Relaxed structures: InAl3Sb4

In InAl3Sb4, a fraction x of the Sb atoms was replaced by As. Every composition used one cell of 16 atoms with 8 of these sites, and the atoms and the lattice relaxed.

InAl3Sb4 (P1), relaxed in HSE06:
16
Lattice="7.3341 -2.2136 0.0006 -1.333 4.4267 7.5539 -1.3324 -4.426 7.5536" pbc="T T T"
Al 0.024 0 0.032
Al 3.334 -2.214 1.891
Sb 4.034 -0.001 3.214
Sb -0.121 0 5.171
In 2.658 0.001 5.659
Sb 3.393 -2.213 7.191
Sb 3.392 2.214 7.191
Al -1.308 0.001 7.586
Sb -0.636 -2.213 8.976
Sb -0.637 2.214 8.976
Al 2.002 -2.213 9.445
Sb 2.702 0 10.768
Al 5.319 -4.426 11.301
Al 5.319 0 11.301
Sb -1.453 0 12.725
In 1.326 0.001 13.213

InAl3Sb4 (P1), relaxed in PBEsol:
16
Lattice="7.3123 -2.2093 -0.0009 -1.3308 4.4175 7.5332 -1.3297 -4.416 7.5325" pbc="T T T"
Al 0.026 0 0.032
Al 3.322 -2.209 1.887
Sb 4.022 -0.001 3.205
Sb -0.121 0 5.157
In 2.649 0.001 5.642
Sb 3.38 -2.208 7.169
Sb 3.38 2.209 7.169
Al -1.305 0.001 7.565
Sb -0.638 -2.208 8.95
Sb -0.638 2.209 8.951
Al 1.992 -2.209 9.42
Sb 2.691 -0.001 10.738
Al 5.304 -4.417 11.268
Al 5.303 0 11.269
Sb -1.451 0.001 12.69
In 1.319 0.002 13.175

InAl3Sb4 (P1), relaxed in r2SCAN:
16
Lattice="7.3435 -2.2165 0.0007 -1.3347 4.4325 7.564 -1.334 -4.4316 7.5635" pbc="T T T"
Al 0.025 0 0.032
Al 3.339 -2.217 1.894
Sb 4.04 -0.001 3.217
Sb -0.122 0 5.178
In 2.661 0.001 5.666
Sb 3.398 -2.215 7.202
Sb 3.397 2.217 7.202
Al -1.31 0.001 7.596
Sb -0.637 -2.215 8.988
Sb -0.637 2.217 8.988
Al 2.004 -2.216 9.458
Sb 2.706 0 10.781
Al 5.327 -4.432 11.316
Al 5.326 0 11.316
Sb -1.457 0 12.742
In 1.327 0.001 13.23

InAl3Sb3As (P1), relaxed in PBEsol:
16
Lattice="7.1779 -2.1694 0.0035 -1.3019 4.3374 7.3875 -1.3008 -4.3366 7.3872" pbc="T T T"
Al 3.304 -2.177 1.863
Sb 3.972 0.03 3.167
Sb -0.139 -0.007 5.08
In 2.514 -4.268 5.565
In 2.606 -0.079 5.608
As 3.289 -2.192 7.019
Sb 3.344 2.185 7.006
Al 5.742 -2.175 7.401
Sb -0.62 -2.151 8.751
Sb -0.631 2.153 8.766
Al 2.01 -2.158 9.125
Sb 2.655 -0.029 10.561
Al -1.903 -2.072 11.116
Al -1.936 2.08 11.118
As -1.398 0.015 12.451
Al -2.514 0.007 14.703

InAl3Sb3As (P1), relaxed in r2SCAN:
16
Lattice="7.2052 -2.1755 0.0055 -1.3047 4.3499 7.4126 -1.3041 -4.3499 7.4127" pbc="T T T"
Al 3.316 -2.183 1.866
Sb 3.991 0.027 3.175
Sb -0.138 -0.008 5.1
In 2.524 -4.278 5.585
In 2.62 -0.082 5.627
Sb 3.358 2.191 7.032
As 3.307 -2.198 7.051
Al 5.766 -2.182 7.429
Sb -0.616 -2.158 8.782
Sb -0.632 2.159 8.797
Al 2.023 -2.165 9.158
Sb 2.667 -0.027 10.595
Al -1.908 -2.08 11.155
Al -1.945 2.085 11.157
As -1.405 0.015 12.494
Al -2.524 0.007 14.752

InAl3Sb2As2 (P1), relaxed in PBEsol:
16
Lattice="7.0404 -2.1309 -0.003 -1.2854 4.2545 7.2493 -1.2791 -4.2483 7.2468" pbc="T T T"
Al 3.119 -2.039 1.851
As 3.874 -0.005 3.078
Sb -0.137 0.003 4.966
In 2.496 -4.184 5.45
In 2.604 -0.064 5.405
As 3.265 -2.126 6.91
Sb 3.258 2.129 6.914
Al -1.184 4.176 7.238
Al 5.714 -2.045 7.325
Sb -0.605 -2.126 8.608
As -0.62 2.136 8.62
Al 1.998 -2.217 9.024
Sb 2.59 0 10.31
Al -1.871 2.052 10.816
Al 5.031 -4.176 10.861
As -1.411 -0.001 12.198

InAl3Sb2As2 (P1), relaxed in r2SCAN:
16
Lattice="7.0627 -2.136 -0.0017 -1.2882 4.2644 7.2714 -1.2814 -4.2575 7.2685" pbc="T T T"
Al 3.131 -2.045 1.855
As 3.889 -0.004 3.082
Sb -0.136 0.004 4.981
In 2.616 -0.066 5.419
In 2.503 -4.192 5.469
As 3.281 -2.13 6.939
Sb 3.269 2.133 6.936
Al 5.734 -2.051 7.348
Al -1.19 4.186 7.26
Sb -0.602 -2.131 8.635
As -0.618 2.141 8.646
Al 2.008 -2.219 9.052
Sb 2.6 0.002 10.344
Al -1.877 2.057 10.849
Al 5.047 -4.186 10.894
As -1.418 -0.001 12.235

InAl3SbAs3 (P1), relaxed in PBEsol:
16
Lattice="6.9035 -2.0877 0.0048 -1.2516 4.171 7.1035 -1.2487 -4.1703 7.1036" pbc="T T T"
Sb 3.817 0.017 3.025
Al 6.222 -4.182 3.611
As -0.142 -0.013 4.88
In 2.469 -4.157 5.332
In 2.452 -0.012 5.413
As 3.228 2.102 6.741
As 3.173 -2.102 6.773
Al -1.233 -4.085 7.08
Al 5.606 -2.162 7.084
As -0.597 -2.062 8.419
Sb -0.589 2.074 8.429
Al 1.855 -1.993 8.821
Al 2.013 1.979 8.851
As 2.558 -0.031 10.154
Al -1.771 -2.078 10.656
As -1.364 0.012 11.971

InAl3As4 (P1), relaxed in HSE06:
16
Lattice="6.7783 -2.045 0.0008 -1.2318 4.0893 6.9802 -1.2314 -4.0893 6.9802" pbc="T T T"
Al 0.027 0 0.035
Al 3.083 -2.045 1.747
As 3.735 -0.001 2.95
As -0.137 0 4.774
In 2.456 0 5.229
As 3.15 -2.045 6.669
As 3.149 2.045 6.669
Al -1.204 0 7.015
As -0.582 -2.045 8.297
As -0.582 2.045 8.297
Al 1.851 -2.045 8.727
As 2.503 -0.001 9.93
Al 4.91 -4.09 10.437
Al 4.91 0 10.437
As -1.368 0 11.754
In 1.225 0 12.209

InAl3As4 (P1), relaxed in PBEsol:
16
Lattice="6.7633 -2.0422 -0.0008 -1.2309 4.0832 6.9643 -1.23 -4.0828 6.9642" pbc="T T T"
Al 0.029 0 0.035
Al 3.073 -2.042 1.744
As 3.726 -0.001 2.942
As -0.137 0 4.762
In 2.449 0 5.216
As 3.141 -2.041 6.653
As 3.141 2.042 6.653
Al -1.202 0 6.999
As -0.584 -2.041 8.277
As -0.585 2.042 8.277
Al 1.843 -2.042 8.708
As 2.496 -0.001 9.907
Al 4.9 -4.083 10.412
Al 4.899 -0.001 10.412
As -1.368 0 11.727
In 1.219 0.001 12.18

InAl3As4 (P1), relaxed in r2SCAN:
16
Lattice="6.7747 -2.0435 0.001 -1.2309 4.0864 6.9768 -1.2304 -4.0862 6.9768" pbc="T T T"
Al 0.028 0 0.035
Al 3.081 -2.044 1.747
As 3.734 -0.001 2.946
As -0.14 0 4.771
In 2.455 0 5.226
As 3.15 -2.043 6.67
As 3.15 2.043 6.67
Al -1.203 0 7.012
As -0.581 -2.043 8.293
As -0.581 2.043 8.293
Al 1.85 -2.044 8.723
As 2.503 -0.001 9.923
Al 4.908 -4.087 10.433
Al 4.908 0 10.433
As -1.37 0 11.748
In 1.224 0 12.203
